Orthorhombic Hf2Mo2CN from first principles

Hf2Mo2CN was modelled from Ti2Mo2CN (Cmmm; itself made from Ti2N by substitution) by replacing Ti by Hf.

Quantum ESPRESSO relaxed the cell in PBEsol, with GBRV 1.5 ultrasoft PBEsol pseudopotentials, cutoffs of 50 Ry for the orbitals and 400 Ry for the density, and Gaussian smearing of 0.1 eV. A copy was also relaxed with the machine-learned potential MACE-MPA-0.

Computing times, on virtual CPUs of a shared server
Method | k-points | One run
PBEsol (Quantum ESPRESSO) | 8×8×13 | 2.7 min on 4 CPUs
rSCAN (VASP) | 8×8×13 | not given
MACE-MPA-0 | n/a | under 1 s on 1 CPU
One run is the wall time to compute the 6-atom cell from scratch, at fixed geometry with those k-points, plus any analysis of its bands, orbitals and charges, which differs between methods.

The density of states is a broadened average over interpolated bands, and can be 20% or more from the value at the Fermi level itself. The formation energy's elemental references include diamond-cubic C.

data_Hf2Mo2CN
_symmetry_space_group_name_H-M 'Cmmm'
_symmetry_Int_Tables_number 65
_cell_length_a 6.967
_cell_length_b 7.613
_cell_length_c 3.111
_cell_angle_alpha 90
_cell_angle_beta 90
_cell_angle_gamma 90
loop_
_atom_site_label
_atom_site_fract_x
_atom_site_fract_y
_atom_site_fract_z
C1 0 0 0
N1 0 0.5 0.5
Hf1 0 0.2945 0
Mo1 0.2007 0 0.5

Method | Formation energy (eV/atom) | Volume per atom (Å³) | Density of states at E_F (states/eV per atom)
PBEsol | −0.734 | 13.75 | 0.60
MACE-MPA-0 | −0.704 | 14.24 | n/a

It has no band gap in PBEsol, and the states at the Fermi level are mainly Mo d and Hf d.

At 0 K, MACE-MPA-0 finds a vibration that is very soft or unstable.